Crystal record: BaAlInO4 (P63)

This crystal was modelled from BaAl2O4 (P6322) by replacing 50% of the Al by In in an ordered pattern.

r2SCAN: meta-GGA DFT (our DFT code), gave the structure
HSE06: hybrid DFT (our DFT code), at the r2SCAN geometry
PBEsol: plane-wave DFT (our DFT code), relaxed for itself
HISS+SOC: hybrid DFT (our DFT code), at the r2SCAN geometry

Computing times, on virtual CPUs of a shared AMD EPYC server
Method | k-points | One run
r2SCAN (our DFT code) | 6×6×3 | 64 s on 1 CPU
PBEsol (our DFT code) | 6×6×3 | 37 s on 1 CPU
r2SCAN+D3(BJ) (our DFT code) | 6×6×3 | 82 s on 2 CPUs
TASK (VASP) | 6×6×3 | not given
HSE06 (our DFT code) | 3×3×2 | 75 s on 1 CPU
HISS+SOC (our DFT code) | 3×3×2 | 4.9 min on 2 CPUs
One run is the wall time to compute the 14-atom cell from scratch, at fixed geometry with those k-points, plus any analysis of its bands, orbitals and charges, which differs between methods.

A machine-learned potential finds that this structure, once disturbed, distorts and gains at least 37 meV per atom. HISS is a doubly range-separated hybrid on PBE, with exact exchange only at middle range.

The crystal is hexagonal, P63 (No. 173), with a = 5.448 Å, c = 9.178 Å. Its sites are O 2b (1/3, 2/3, 0.258), 6c (0.3429, 0.3024, 0.001); In 2b (1/3, 2/3, 0.039); Al 2b (1/3, 2/3, 0.447); Ba 2a (0, 0, 0.252). Al has 4 O at 1.73 to 1.76 Å; In has 4 O at 2.02 to 2.04 Å.

Property | r2SCAN | HSE06 | PBEsol | HISS+SOC
Band gap (eV) | 3.00 | 4.06 | 2.44 | 4.89
Formation energy (eV/atom) | −2.637 | n/a | −2.419 | n/a
Volume per atom (Å³) | 16.85 | n/a | 16.62 | n/a
Harmonic-mean electron mass (m_e) | 0.429 | n/a | 0.396 | n/a
Long-wavelength refractive index | 1.79 | n/a | 1.87 | n/a

In r2SCAN the gap is indirect; the valence edge is mainly O p.

At 0 K, r2SCAN finds it unstable, with imaginary vibration at the zone centre (down to 94i cm⁻¹).